Relaxed structures: CdZnAl4O8

Shear strain was applied to CdZnAl4O8 between [010] and [100]. The strain is the decrease of the right angle between them, in hundredths of a radian. Indices refer to the conventional cell of the ordered crystal (Cm). On the hexagonal axes of the simpler crystal in which Zn and Cd aren't told apart, [010] is of the type <11-20>. Only the atoms relaxed in the strained cells.

CdZnAl4O8 (Cm), +1.12% shear strain between [010] and [100], relaxed in PBEsol (VASP):
14
Lattice="3.0773 0.0173 0 -0.003 -0.5393 -5.3277 1.5875 8.7694 -0.0019" pbc="T T T"
O 1.553 4.484 -5.056
Al 1.552 2.602 -4.766
O 1.557 0.634 -4.578
O 1.614 7.749 -3.477
Cd 1.526 5.662 -3.28
O 1.548 2.719 -2.986
Al 1.557 -0.041 -2.688
O 3.075 4.72 -2.16
Al 3.086 2.874 -2.073
O 3.09 0.918 -1.862
O 3.141 7.859 -0.805
Zn 3.091 5.879 -0.598
O 3.095 2.969 -0.292
Al 3.101 0.213 -0.021

CdZnAl4O8 (Cm), +2.25% shear strain between [010] and [100], relaxed in PBEsol (VASP):
14
Lattice="3.0773 0.0347 0 -0.0061 -0.5393 -5.3277 1.6369 8.7782 -0.0019" pbc="T T T"
O 1.567 4.493 -5.056
Al 1.566 2.611 -4.766
O 1.575 0.643 -4.577
O 1.689 7.756 -3.477
Cd 1.514 5.673 -3.281
O 1.557 2.728 -2.986
Al 1.576 -0.033 -2.687
O 3.074 4.738 -2.161
Al 3.095 2.892 -2.073
O 3.103 0.935 -1.862
O 3.205 7.876 -0.806
Zn 3.104 5.896 -0.599
O 3.113 2.987 -0.292
Al 0.047 0.196 -0.02

CdZnAl4O8 (Cm), +3.38% shear strain between [010] and [100], relaxed in PBEsol (VASP):
14
Lattice="3.0773 0.0522 0 -0.0091 -0.5393 -5.3277 1.6862 8.7869 -0.0019" pbc="T T T"
O 1.581 4.503 -5.055
Al 1.579 2.621 -4.766
O 1.592 0.651 -4.577
O 1.763 7.762 -3.477
Cd 1.504 5.685 -3.281
O 1.567 2.736 -2.986
Al 1.594 -0.025 -2.686
O 3.074 4.756 -2.162
Al 3.104 2.91 -2.073
O 3.116 0.951 -1.862
O 3.268 7.891 -0.807
Zn 3.118 5.913 -0.599
O 3.13 3.004 -0.292
Al 0.071 0.196 -0.019
